Pd2Pt3 (I4/mmm)

This crystal was built from Pd2Ni3 (I4/mmm; itself made from Ni by substitution) by replacing Ni by Pt.

VASP relaxed the cell in PBE, with PBE PAW potentials (Pd, Pt), a 450 eV cutoff, Gaussian smearing of 0.1 eV. A copy was also relaxed with the machine-learned potential SevenNet-0.

Computing times, on virtual CPUs of a shared server
Method | k-points | One run
PBE (VASP) | 13×13×13 | 2.8 min on 1 CPU
r2SCAN (VASP) | 13×13×13 | 7 min on 4 CPUs
SevenNet-0 | n/a | under 1 s on 1 CPU
One run is the wall time to compute the 5-atom cell from scratch, at fixed geometry with those k-points, plus any analysis of its bands, orbitals and charges, which differs between methods.

The density of states is a broadened average over interpolated bands, and can be 20% or more from the value at the Fermi level itself.

data_Pd2Pt3
_symmetry_space_group_name_H-M 'I4/mmm'
_symmetry_Int_Tables_number 139
_cell_length_a 2.801
_cell_length_b 2.801
_cell_length_c 19.714
_cell_angle_alpha 90
_cell_angle_beta 90
_cell_angle_gamma 90
loop_
_atom_site_label
_atom_site_fract_x
_atom_site_fract_y
_atom_site_fract_z
Pt1 0 0 0
Pt2 0 0 0.3997
Pd1 0 0 0.2001

At 0 K, SevenNet-0 finds no imaginary vibration in a supercell of 80 atoms.

Formation energy (eV/atom): PBE gives −0.008, SevenNet-0 gives 0.004
Volume per atom (Å³): PBE gives 15.47, SevenNet-0 gives 15.69
Bulk modulus (GPa): SevenNet-0 gives 204
Density of states at E_F (states/eV per atom): PBE gives 1.98

It has no band gap in PBE, and the states at the Fermi level are mainly Pt d and Pd d. The force field EAM disagrees on the bulk modulus, giving 257 GPa.